Relaxed structures: Y3Pt4

In Y3Pt4, one Pt atom in 16 (site 1 of 3) was replaced by Ag or In. All runs used one cell of 28 atoms, in which the atoms and the lattice relaxed.

Ag substituting for Pt (site 1 of 3) in Y3Pt4 (R-3), 1 in 16, relaxed in r2SCAN:
{"group": "R-3", "cell": {"a": 13.237, "c": 11.409}, "sites": [["Ag", "3a", 0, 0, 0], ["Pt", "3b", 0, 0, 0.5], ["Pt", "6c", 0, 0, 0.2485], ["Pt", "18f", 0.0515, 0.2718, 0.6367], ["Pt", "18f", 0.0522, 0.2691, 0.1367], ["Y", "18f", 0.0406, 0.2088, 0.3799], ["Y", "18f", 0.0414, 0.2141, 0.8773]]}

Ag substituting for Pt (site 1 of 3) in Y3Pt4 (R-3), 1 in 16, relaxed in PBEsol:
{"group": "R-3", "cell": {"a": 13.097, "c": 11.317}, "sites": [["Ag", "3a", 0, 0, 0], ["Pt", "3b", 0, 0, 0.5], ["Pt", "6c", 0, 0, 0.2488], ["Pt", "18f", 0.0518, 0.2712, 0.6369], ["Pt", "18f", 0.0526, 0.2689, 0.1369], ["Y", "18f", 0.0414, 0.2099, 0.3804], ["Y", "18f", 0.0423, 0.2147, 0.8779]]}

In substituting for Pt (site 1 of 3) in Y3Pt4 (R-3), 1 in 16, relaxed in r2SCAN:
{"group": "R-3", "cell": {"a": 13.325, "c": 11.361}, "sites": [["In", "3a", 0, 0, 0], ["Pt", "3b", 0, 0, 0.5], ["Pt", "6c", 0, 0, 0.2479], ["Pt", "18f", 0.048, 0.2688, 0.6331], ["Pt", "18f", 0.052, 0.2656, 0.1339], ["Y", "18f", 0.0385, 0.2081, 0.3791], ["Y", "18f", 0.0408, 0.2194, 0.8747]]}

In substituting for Pt (site 1 of 3) in Y3Pt4 (R-3), 1 in 16, relaxed in PBEsol:
{"group": "R-3", "cell": {"a": 13.173, "c": 11.285}, "sites": [["In", "3a", 0, 0, 0], ["Pt", "3b", 0, 0, 0.5], ["Pt", "6c", 0, 0, 0.2485], ["Pt", "18f", 0.0484, 0.2684, 0.6335], ["Pt", "18f", 0.0524, 0.2652, 0.1341], ["Y", "18f", 0.0394, 0.2093, 0.3798], ["Y", "18f", 0.0418, 0.2201, 0.8751]]}
